Relaxed structures: IrNi3Si4

One point defect at a time was put into IrNi3Si4: Si vacancy (next to 2 Ir, 5 Ni and 6 Si); Ni vacancy; Ir vacancy. The perfect cell has 32 atoms. Its lattice was held, and the atoms relaxed.

A neutral Si vacancy (next to 2 Ir, 5 Ni and 6 Si) in IrNi3Si4 (R3), 32-atom cell, relaxed in r2SCAN:
31
Lattice="0 0 -7.8544 -6.4251 -3.7096 2.6181 0 7.4191 2.6181" pbc="T T T"
Ir -0.057 -0.03 -6.801
Ni -4.787 -2.044 -5.645
Ni -2.592 -0.453 -5.575
Ni -1.581 3.511 -5.644
Si -4.794 0.162 -4.778
Si -0.865 1.248 -4.804
Si -1.642 5.72 -4.758
Ir -3.17 1.851 -4.088
Ni -5.486 -1.243 -3.053
Ni -1.545 -0.194 -3.039
Ni -5.797 1.447 -3.021
Ni -2.3 4.28 -3.04
Si -3.871 0.376 -2.174
Si -1.595 2.032 -2.185
Si -0.544 6.016 -2.174
Si -4.18 3.166 -2.081
Ir -3.166 -1.801 -1.426
Si -6.424 -0.02 -1.295
Si -3.28 5.476 -1.218
Ni -5.814 -2.193 -0.371
Ni -2.309 0.66 -0.39
Ni -4.821 1.654 -0.422
Ni -2.522 3.317 -0.413
Si -4.143 -0.539 0.465
Si -0.645 2.233 0.454
Si -0.967 5.003 0.451
Ir -6.413 0.026 1.13
Si -6.399 -3.69 1.285
Si -3.309 1.989 1.312
Ni -5.475 2.332 2.295
Si -3.917 4.06 2.948

A neutral Si vacancy (next to 2 Ir, 5 Ni and 6 Si) in IrNi3Si4 (R3), 32-atom cell, relaxed in PBEsol:
31
Lattice="0 0 -7.8546 -6.4246 -3.7092 2.6182 0 7.4184 2.6182" pbc="T T T"
Ir -0.054 -0.029 -6.796
Ni -4.788 -2.045 -5.644
Ni -2.591 -0.449 -5.576
Ni -1.58 3.509 -5.644
Si -4.793 0.165 -4.779
Si -0.867 1.247 -4.807
Si -1.64 5.723 -4.761
Ir -3.169 1.855 -4.088
Ni -5.479 -1.245 -3.049
Ni -1.555 -0.197 -3.04
Ni -5.796 1.451 -3.023
Ni -2.297 4.281 -3.038
Si -3.867 0.375 -2.174
Si -1.596 2.035 -2.187
Si -0.538 6.015 -2.173
Si -4.182 3.166 -2.083
Ir -3.171 -1.806 -1.422
Si -6.423 -0.016 -1.296
Si -3.275 5.476 -1.216
Ni -5.816 -2.195 -0.376
Ni -2.303 0.656 -0.391
Ni -4.82 1.656 -0.422
Ni -2.522 3.319 -0.413
Si -0.972 5.001 0.449
Si -4.145 -0.54 0.464
Si -0.641 2.232 0.455
Ir -6.412 0.023 1.131
Si -6.406 -3.692 1.288
Si -3.307 1.988 1.309
Ni -5.475 2.331 2.295
Si -3.918 4.06 2.952

A neutral Ni vacancy in IrNi3Si4 (R3), 32-atom cell, relaxed in r2SCAN:
31
Lattice="0 0 -7.8544 -6.4251 -3.7096 2.6181 0 7.4191 2.6181" pbc="T T T"
Ir -0.008 0.007 -6.726
Ni -4.784 -2.057 -5.635
Ni -2.558 -0.374 -5.613
Ni -1.585 3.535 -5.633
Si -4.804 0.145 -4.772
Si -1.612 5.744 -4.804
Si -0.942 1.302 -4.741
Ir -3.201 1.83 -4.076
Ni -2.226 4.27 -3.059
Ni -5.483 -1.264 -3.018
Ni -5.798 1.464 -3.025
Si -3.845 0.405 -2.164
Si -1.564 1.904 -2.211
Si -4.162 3.182 -2.177
Si -0.685 5.966 -2.102
Ir -3.211 -1.834 -1.516
Ir -0.004 3.691 -1.461
Si -6.403 0.042 -1.286
Si -0.082 0.031 -1.339
Si -3.171 5.548 -1.305
Ni -5.784 -2.236 -0.413
Ni -2.263 0.558 -0.418
Ni -4.805 1.672 -0.4
Ni -2.601 3.285 -0.417
Si -0.957 5.052 0.436
Si -4.153 -0.556 0.468
Si -0.66 2.258 0.482
Si -4.86 3.876 0.465
Si -3.225 1.87 1.333
Ni -5.493 2.442 2.245
Si -3.862 4.095 3.076

A neutral Ni vacancy in IrNi3Si4 (R3), 32-atom cell, relaxed in PBEsol:
31
Lattice="0 0 -7.8546 -6.4246 -3.7092 2.6182 0 7.4184 2.6182" pbc="T T T"
Ir -0.009 0.005 -6.726
Ni -4.792 -2.06 -5.636
Ni -2.563 -0.369 -5.617
Ni -1.584 3.529 -5.632
Si -4.809 0.149 -4.773
Si -1.612 5.742 -4.797
Si -0.945 1.29 -4.736
Ir -3.203 1.831 -4.079
Ni -2.225 4.266 -3.051
Ni -5.479 -1.271 -3.017
Ni -5.793 1.464 -3.02
Si -3.834 0.401 -2.169
Si -1.569 1.917 -2.209
Si -4.167 3.178 -2.181
Si -0.682 5.972 -2.1
Ir -3.205 -1.834 -1.51
Ir -0.007 3.696 -1.455
Si -6.403 0.035 -1.285
Si -0.087 0.028 -1.346
Si -3.174 5.559 -1.305
Ni -5.781 -2.231 -0.414
Ni -2.262 0.557 -0.415
Ni -4.807 1.667 -0.404
Ni -2.602 3.295 -0.421
Si -0.954 5.052 0.442
Si -4.158 -0.558 0.466
Si -0.66 2.253 0.479
Si -4.851 3.88 0.458
Si -3.221 1.87 1.329
Ni -5.483 2.443 2.239
Si -3.859 4.093 3.077

A neutral Ir vacancy in IrNi3Si4 (R3), 32-atom cell, relaxed in r2SCAN:
{"group": "R3", "cell": {"a": 12.85, "c": 7.854}, "sites": [["Ir", "9b", 0.0014, 0.5011, 0.1435], ["Ni", "9b", 0.0504, 0.1974, 0.9524], ["Ni", "9b", 0.0536, 0.7037, 0.9476], ["Ni", "9b", 0.1293, 0.0166, 0.6239], ["Ni", "9b", 0.1569, 0.4531, 0.9433], ["Si", "3a", 0, 0, 0.8669], ["Si", "9b", 0.0044, 0.5024, 0.8347], ["Si", "9b", 0.0151, 0.3824, 0.3897], ["Si", "9b", 0.0162, 0.8905, 0.3869], ["Si", "9b", 0.0352, 0.8166, 0.7201], ["Si", "9b", 0.1882, 0.7128, 0.7197]]}

A neutral Ir vacancy in IrNi3Si4 (R3), 32-atom cell, relaxed in PBEsol:
{"group": "R3", "cell": {"a": 12.849, "c": 7.855}, "sites": [["Ir", "9b", 0.1668, 0.8324, 0.189], ["Ni", "9b", 0.017, 0.6302, 0.3859], ["Ni", "9b", 0.017, 0.1294, 0.3769], ["Ni", "9b", 0.0361, 0.2131, 0.723], ["Ni", "9b", 0.186, 0.4689, 0.7144], ["Si", "3a", 0, 0, 0.1346], ["Si", "9b", 0.046, 0.8557, 0.9462], ["Si", "9b", 0.0496, 0.3488, 0.9431], ["Si", "9b", 0.1266, 0.1099, 0.6142], ["Si", "9b", 0.1498, 0.7019, 0.9464], ["Si", "9b", 0.1679, 0.8316, 0.4986]]}
